Relaxed structures: SnSiO4

In SnSiO4, every Sn atom was replaced by Ti, Ge, Zr or Hf. Each began in the structure of SnSiO4, and the atoms and the lattice relaxed within its symmetry.

TiSiO4 (C2), relaxed in PBE (VASP):
{"group": "C2", "cell": {"a": 9.225, "b": 5.328, "c": 9.326, "beta": 90.22}, "sites": [["O", "2a", 0, 0.5011, 0], ["O", "2b", 0, 0.369, 0.5], ["O", "4c", 0.1658, 0.5035, 0.7689], ["O", "4c", 0.1869, 0.8079, 0.4968], ["O", "4c", 0.2493, 0.7534, 0.0003], ["Si", "4c", 0.1665, 0.5029, 0.9437], ["Ti", "4c", 0.1665, 0.4973, 0.574]]}

GeSiO4 (C2), relaxed in PBE (VASP):
{"group": "C2", "cell": {"a": 9.009, "b": 5.108, "c": 8.497, "beta": 90.96}, "sites": [["Ge", "4c", 0.1656, 0.4712, 0.5651], ["O", "2a", 0, 0.45, 0], ["O", "2b", 0, 0.3162, 0.5], ["O", "4c", 0.1571, 0.6112, 0.753], ["O", "4c", 0.1964, 0.7264, 0.429], ["O", "4c", 0.2253, 0.7798, 0.0375], ["Si", "4c", 0.1643, 0.5284, 0.9389]]}

ZrSiO4 (C2), relaxed in PBE (VASP):
{"group": "C2", "cell": {"a": 9.233, "b": 5.368, "c": 9.922, "beta": 92.06}, "sites": [["O", "2a", 0, 0.541, 0], ["O", "2b", 0, 0.2941, 0.5], ["O", "4c", 0.1595, 0.5253, 0.7827], ["O", "4c", 0.1727, 0.7617, 0.4698], ["O", "4c", 0.2497, 0.7913, 0.9943], ["Si", "4c", 0.1651, 0.5371, 0.9468], ["Zr", "4c", 0.1657, 0.4671, 0.5862]]}

GeSiO4 (C2), held on the lattice of SnSiO4, relaxed in PBE (VASP):
{"group": "C2", "cell": {"a": 9.139, "b": 5.27, "c": 9.18, "beta": 91.69}, "sites": [["Ge", "4c", 0.1668, 0.4942, 0.5688], ["O", "2a", 0, 0.5048, 0], ["O", "2b", 0, 0.3636, 0.5], ["O", "4c", 0.1627, 0.5319, 0.7596], ["O", "4c", 0.1889, 0.7892, 0.4793], ["O", "4c", 0.2464, 0.2445, 0.9889], ["Si", "4c", 0.1653, 0.5059, 0.9381]]}
